Crystal record: Sr5CaMg2Ag4 (I4/mmm)

This crystal was derived from Ba3MgAg2 (P4/mmm) by replacing 83.3% of the Ba by Sr in an ordered pattern, then replacing Ba by Ca.

Structure relaxed by PBEsol in our DFT code. Relaxed separately: the hybrid HSE06 (our DFT code), the machine-learned potential SevenNet-l3i5 and r2SCAN (our DFT code).

Computing times, on virtual CPUs of a shared AMD EPYC server
Method | k-points | One run
PBEsol (our DFT code) | 6×6×6 | 82 s on 1 CPU
r2SCAN (our DFT code) | 6×6×6 | 81 s on 1 CPU
rMS-RPBEl (VASP) | 6×6×6 | not given
HSE06 (our DFT code) | 6×6×6 | 43 s on 16 CPUs
HISS (our DFT code) | 6×6×6 | 45 s on 16 CPUs
SevenNet-l3i5 | n/a | under 1 s on 1 CPU
One run is the wall time to compute the 12-atom cell from scratch, at fixed geometry with those k-points, plus any analysis of its bands, orbitals and charges, which differs between methods.

HSE06 tends to make a metal's bands too wide and its moments too large, so a GGA is often nearer to measurement. The density of states is a broadened average over interpolated bands, and can be 20% or more from the value at the Fermi level itself.

The crystal is tetragonal, I4/mmm (No. 139), with a = 5.439 Å, c = 24.174 Å. Its sites are Mg 4d (0, 1/2, 1/4); Ag 8g (0, 1/2, 0.0744); Sr 2a (0, 0, 0), 4e (0, 0, 0.1546), 4e (0, 0, 0.3466); Ca 2b (0, 0, 1/2).

Property | Method and value
Formation energy (eV/atom) | PBEsol gives −0.166, HSE06 gives −0.152, SevenNet-l3i5 gives −0.201, r2SCAN gives −0.162
Volume per atom (Å³) | PBEsol gives 29.79, HSE06 gives 32.31, SevenNet-l3i5 gives 32.31, r2SCAN gives 31.15
Bulk modulus (GPa) | PBEsol gives 28, SevenNet-l3i5 gives 24, r2SCAN gives 27
Density of states within 0.4 eV of E_F (states/eV per atom) | PBEsol gives 0.76, HSE06 gives 0.69, r2SCAN gives 0.75
Shear modulus (GPa) | PBEsol gives 13, SevenNet-l3i5 gives 13, r2SCAN gives 12
Debye temperature from elasticity (K) | PBEsol gives 186, SevenNet-l3i5 gives 183, r2SCAN gives 176
Highest phonon at Γ (cm⁻¹) | PBEsol gives 170, SevenNet-l3i5 gives 146, r2SCAN gives 170

It has no band gap in PBEsol. It has none in HSE06 or HISS either.

At 0 K, PBEsol finds no imaginary vibration at the zone centre.